Crystal record: TiZr4N5 (Immm)

TiZr4N5 was modelled from HfZr4N5 (Immm; itself made from ZrN by substitution) by replacing Hf by Ti.

We optimised the atoms and lattice with plane-wave r2SCAN in VASP, keeping the symmetry. For comparison we relaxed it with PBEsol (VASP) and the machine-learned potential SevenNet-0.

Computing times, on virtual CPUs of a shared server
Method | k-points | One run
r2SCAN (VASP) | 7×7×12 | not given
r2SCAN (GPAW) | 7×7×12 | 66 min on 8 CPUs
PBEsol (VASP) | 7×7×12 | not given
SCAN (VASP) | 7×7×12 | not given
SevenNet-0 | n/a | under 1 s on 1 CPU
One run is the wall time to compute the 10-atom cell from scratch, at fixed geometry with those k-points, plus any analysis of its bands, orbitals and charges, which differs between methods.

The density of states is a broadened average over interpolated bands, and can be 20% or more from the value at the Fermi level itself.

data_TiZr4N5
_symmetry_space_group_name_H-M 'Immm'
_symmetry_Int_Tables_number 71
_cell_length_a 3.202
_cell_length_b 4.536
_cell_length_c 15.996
_cell_angle_alpha 90
_cell_angle_beta 90
_cell_angle_gamma 90
loop_
_atom_site_label
_atom_site_fract_x
_atom_site_fract_y
_atom_site_fract_z
N1 0 0 0.095
N2 0 0 0.3003
N3 0 0 0.5
Zr1 0 0.5 0.0976
Zr2 0.5 0 0.1983
Ti1 0.5 0 0

Formation energy (eV/atom): r2SCAN gives −1.951, PBEsol gives −1.930, SevenNet-0 gives −1.699
Volume per atom (Å³): r2SCAN gives 11.62, PBEsol gives 11.36, SevenNet-0 gives 11.82
Bulk modulus (GPa): SevenNet-0 gives 266
Density of states at E_F (states/eV per atom): r2SCAN gives 0.35, PBEsol gives 0.35

It has no band gap in r2SCAN, and the states at the Fermi level are mainly Zr d and Ti d.

At 0 K, SevenNet-0 finds no imaginary vibration in a supercell of 40 atoms.